Trigonal BeSnS2 from first principles

This crystal was built from BeZnS2 (P3m1; itself made from ZnTe by substitution) by replacing Zn by Sn.

VASP relaxed the cell in PBEsol, with PBE PAW potentials (Be, S, Sn_d), a 450 eV cutoff, Gaussian smearing of 0.1 eV. That geometry also served for the hybrid HSE06 (VASP). A copy was also relaxed with the machine-learned potential PET-MAD-S 1.6 and LDA (GPAW).

Computing times, on virtual CPUs of a shared Intel Xeon server
Method | k-points | One run
PBEsol (VASP) | 11×11×6 | not given
LDA (GPAW) | 11×11×6 | 65 s on 2 CPUs
HSE06 (VASP) | 6×6×3 | not given
PET-MAD-S 1.6 | n/a | under 1 s on 1 CPU
One run is the wall time to compute the 4-atom cell from scratch, at fixed geometry with those k-points, plus any analysis of its bands, orbitals and charges, which differs between methods.

The cell's proportions changed by 37% as it relaxed. The formation energy's elemental references include the S8 molecule.

The crystal is trigonal (P3m1). Its primitive cell in extended XYZ format, in Å:
4
Lattice="3.5291 0 0 -1.7646 3.0563 0 0 0 8.0208" pbc="T T T"
Be 1.765 1.019 4.064
S 0 2.038 3.633
S 1.765 1.019 6.394
Sn 0 2.038 7.966

Property | PBEsol | HSE06 | PET-MAD-S 1.6 | LDA
Band gap (eV) | 0.60 | 1.15 | n/a | 0.42
Formation energy (eV/atom) | −0.584 | n/a | −0.680 | −0.661
Volume per atom (Å³) | 21.63 | n/a | 23.37 | 20.80
Highest phonon at Γ (cm⁻¹) | 591 | n/a | 616 | n/a

In PBEsol the gap is indirect; the valence edge is mainly S p; the conduction edge is mainly S p and Sn p.

At 0 K, PBEsol finds almost no stiffness against one strain.